Relaxed structures: ZrTaW14

One point defect at a time was put into ZrTaW14: W vacancy (site 2 of 6); W vacancy (site 3 of 6); W vacancy (site 6 of 6). The perfect cell has 32 atoms. Its lattice was held, and the atoms relaxed.

ZrTaW14 (Cmmm), relaxed in r2SCAN:
{"group": "Cmmm", "cell": {"a": 6.376, "b": 9.049, "c": 9.026}, "sites": [["Ta", "2b", 0, 0.5, 0], ["W", "2c", 0, 0.5, 0.5], ["W", "2d", 0, 0, 0.5], ["W", "4e", 0.25, 0.25, 0], ["W", "4f", 0.25, 0.25, 0.5], ["W", "8n", 0, 0.2506, 0.2521], ["W", "8o", 0.2485, 0.5, 0.2573], ["Zr", "2a", 0, 0, 0]]}

ZrTaW14 (Cmmm), relaxed in PBEsol:
{"group": "Cmmm", "cell": {"a": 6.346, "b": 9.005, "c": 8.978}, "sites": [["Ta", "2b", 0, 0.5, 0], ["W", "2c", 0, 0.5, 0.5], ["W", "2d", 0, 0, 0.5], ["W", "4e", 0.25, 0.25, 0], ["W", "4f", 0.25, 0.25, 0.5], ["W", "8n", 0, 0.2506, 0.252], ["W", "8o", 0.2487, 0.5, 0.2567], ["Zr", "2a", 0, 0, 0]]}

A neutral W vacancy (site 2 of 6) in ZrTaW14 (Cmmm), 32-atom cell, relaxed in r2SCAN:
{"group": "Immm", "cell": {"a": 6.376, "b": 9.049, "c": 18.052}, "sites": [["Ta", "4j", 0, 0.5, 0.2507], ["W", "2a", 0, 0, 0], ["W", "2b", 0, 0.5, 0.5], ["W", "2d", 0, 0.5, 0], ["W", "8k", 0.25, 0.25, 0.25], ["W", "8l", 0, 0.2497, 0.3776], ["W", "8l", 0, 0.2521, 0.1236], ["W", "8m", 0.2475, 0, 0.3809], ["W", "8m", 0.2495, 0.5, 0.3787], ["W", "8n", 0.248, 0.2479, 0.5], ["Zr", "4i", 0, 0, 0.2508]]}

A neutral W vacancy (site 2 of 6) in ZrTaW14 (Cmmm), 32-atom cell, relaxed in PBEsol:
{"group": "Immm", "cell": {"a": 6.346, "b": 9.005, "c": 17.956}, "sites": [["Ta", "4j", 0, 0.5, 0.2503], ["W", "2a", 0, 0, 0], ["W", "2b", 0, 0.5, 0.5], ["W", "2d", 0, 0.5, 0], ["W", "8k", 0.25, 0.25, 0.25], ["W", "8l", 0, 0.2498, 0.3775], ["W", "8l", 0, 0.2519, 0.1235], ["W", "8m", 0.2471, 0, 0.3807], ["W", "8m", 0.2494, 0.5, 0.3782], ["W", "8n", 0.2481, 0.248, 0.5], ["Zr", "4i", 0, 0, 0.2508]]}

A neutral W vacancy (site 3 of 6) in ZrTaW14 (Cmmm), 32-atom cell, relaxed in r2SCAN:
{"group": "C2/m", "cell": {"a": 11.07, "b": 18.052, "c": 6.376, "beta": 125.17}, "sites": [["Ta", "4i", 0.2456, 0, 0.4934], ["W", "2a", 0, 0, 0], ["W", "2b", 0, 0.5, 0], ["W", "2d", 0, 0.5, 0.5], ["W", "4e", 0.25, 0.25, 0], ["W", "4f", 0.25, 0.25, 0.5], ["W", "4g", 0, 0.2498, 0], ["W", "4h", 0, 0.2509, 0.5], ["W", "8j", 0.0007, 0.3749, 0.7498], ["W", "8j", 0.0017, 0.1264, 0.2549], ["W", "8j", 0.2482, 0.1278, 0.2471], ["W", "8j", 0.2499, 0.1299, 0.7456], ["Zr", "4i", 0.2369, 0, 0.973]]}

A neutral W vacancy (site 3 of 6) in ZrTaW14 (Cmmm), 32-atom cell, relaxed in PBEsol:
{"group": "C2/m", "cell": {"a": 11.016, "b": 17.956, "c": 6.346, "beta": 125.17}, "sites": [["Ta", "4i", 0.2456, 0, 0.4941], ["W", "2a", 0, 0, 0], ["W", "2b", 0, 0.5, 0], ["W", "2d", 0, 0.5, 0.5], ["W", "4e", 0.25, 0.25, 0], ["W", "4f", 0.25, 0.25, 0.5], ["W", "4g", 0, 0.2497, 0], ["W", "4h", 0, 0.2508, 0.5], ["W", "8j", 0.0006, 0.3749, 0.7498], ["W", "8j", 0.0016, 0.1262, 0.2547], ["W", "8j", 0.2482, 0.1276, 0.2473], ["W", "8j", 0.2498, 0.1295, 0.7459], ["Zr", "4i", 0.2376, 0, 0.9743]]}

A neutral W vacancy (site 6 of 6) in ZrTaW14 (Cmmm), 32-atom cell, relaxed in r2SCAN (doubtful: the result may have an error that comes from the set-up or the analysis):
31
Lattice="6.3757 0 0 0 -9.0492 0 -3.1879 4.5246 -9.0261" pbc="T T T"
Ta 0.008 -4.525 -8.997
W 1.601 -2.282 -9.018
W -1.585 -2.238 -9.02
W -1.585 2.238 -9.02
W 1.601 2.282 -9.018
Zr -3.113 -4.525 -8.904
W -0.044 -2.289 -6.765
W 3.197 -2.243 -6.755
W 3.197 2.243 -6.755
W -0.044 2.289 -6.765
W 1.55 -4.525 -6.675
W -1.604 0 -6.704
W 1.6 0 -6.701
W 3.208 -4.525 -4.559
W -1.599 -6.764 -4.533
W -0.017 -4.525 -4.529
W -1.599 -2.285 -4.533
W 1.589 -2.265 -4.521
W 0.001 0 -4.513
W 3.183 0 -4.509
W 1.589 2.265 -4.521
W 1.583 -4.525 -2.353
W 0.001 -6.799 -2.272
W 3.19 -6.798 -2.282
W 4.787 -4.525 -2.338
W 0.001 -2.25 -2.272
W 3.19 -2.252 -2.282
W 1.607 0 -2.297
W 4.786 0 -2.321
Zr 3.195 -4.525 -0.008
Ta 6.365 -4.525 -0.02

A neutral W vacancy (site 6 of 6) in ZrTaW14 (Cmmm), 32-atom cell, relaxed in PBEsol (doubtful: the result may have an error that comes from the set-up or the analysis):
31
Lattice="6.3456 0 0 0 -9.0049 0 -3.1728 4.5024 -8.9778" pbc="T T T"
W 1.593 -2.269 -8.969
W -1.578 -2.228 -8.973
W -1.578 2.228 -8.973
W 1.593 2.269 -8.969
Zr -3.1 -4.502 -8.861
Ta 0.007 -4.502 -8.949
W -0.041 -2.277 -6.727
W 3.182 -2.234 -6.719
W -1.596 0 -6.673
W 1.59 0 -6.669
W 3.182 2.234 -6.719
W -0.041 2.277 -6.727
W 1.547 -4.502 -6.647
W -1.591 -6.732 -4.509
W -0.02 -4.502 -4.508
W 3.194 -4.502 -4.535
W -1.591 -2.273 -4.509
W 1.581 -2.254 -4.498
W 0 0 -4.487
W 3.169 0 -4.484
W 1.581 2.254 -4.498
W 0.001 -6.765 -2.259
W 3.175 -6.764 -2.269
W 1.578 -4.502 -2.338
W 4.765 -4.502 -2.321
W 0.001 -2.24 -2.259
W 3.175 -2.241 -2.269
W 1.598 0 -2.281
W 4.763 0 -2.301
Zr 3.18 -4.502 -0.009
Ta 6.336 -4.502 -0.019
